Relaxed structures: Co

The crystal structure of Co was changed from hcp to fcc, Fd-3m or bcc. The composition was held, and the atoms and the lattice relaxed within each structure's symmetry.

Co (P63/mmc), spin-polarized, relaxed in LDA (VASP):
{"group": "P6_3/mmc", "cell": {"a": 2.429, "c": 3.915}, "sites": [["Co", "2c", "1/3", "2/3", 0.25]]}

Co (Im-3m), spin-polarized, unstable to distortion according to a learned potential, relaxed in LDA (VASP):
{"group": "Im-3m", "cell": {"a": 2.73}, "sites": [["Co", "2a", 0, 0, 0]]}
